Ru2CoPdSi8 (P2/m)

This crystal was derived from Ru2CoNiSi8 (P2/m; itself made from CoSi2 by substitution) by replacing Ni by Pd.

Method
VASP relaxed the cell in LDA, with PBE PAW potentials (Si, Co, Ru_pv, Pd), a 450 eV cutoff, Gaussian smearing of 0.1 eV. A copy was also relaxed with the machine-learned potential PET-OMat-S.

Computing times, on virtual CPUs of a shared server
Method | k-points | One run
LDA (VASP) | 5×9×6 | 2.6 min on 2 CPUs
r2SCAN+rVV10 (VASP) | 5×9×6 | 10 min on 8 CPUs
PET-OMat-S | n/a | under 1 s on 1 CPU
One run is the wall time to compute the 12-atom cell from scratch, at fixed geometry with those k-points, plus any analysis of its bands, orbitals and charges, which differs between methods.

A machine-learned potential finds that this structure, once disturbed, distorts and gains at least 22 meV per atom. The density of states is a broadened average over interpolated bands, and can be 20% or more from the value at the Fermi level itself. The properties listed below are for a state with no moment on Co.

Structure
Monoclinic, P2/m (No. 10), with a = 6.873 Å, b = 3.805 Å, c = 7.021 Å, β = 111.1°
Si 2n (0.623, 1/2, 0.347), 2n (0.860, 1/2, 0.126), 2m (0.382, 0, 0.114), 2m (0.116, 0, 0.363)
Co 1e (1/2, 1/2, 0)
Pd 1g (1/2, 0, 1/2)
Ru 1a (0, 0, 0), 1f (0, 1/2, 1/2)

Properties
Method | Formation energy (eV/atom) | Volume per atom (Å³) | Bulk modulus (GPa) | Density of states within 0.4 eV of E_F (states/eV per atom)
LDA | −0.401 | 14.27 | n/a | 0.40
PET-OMat-S | −0.326 | 14.91 | 153 | n/a

It has no band gap in LDA.

Stability
At 0 K, PET-OMat-S finds it unstable, with imaginary vibration in a supercell of 48 atoms (down to 108i cm⁻¹).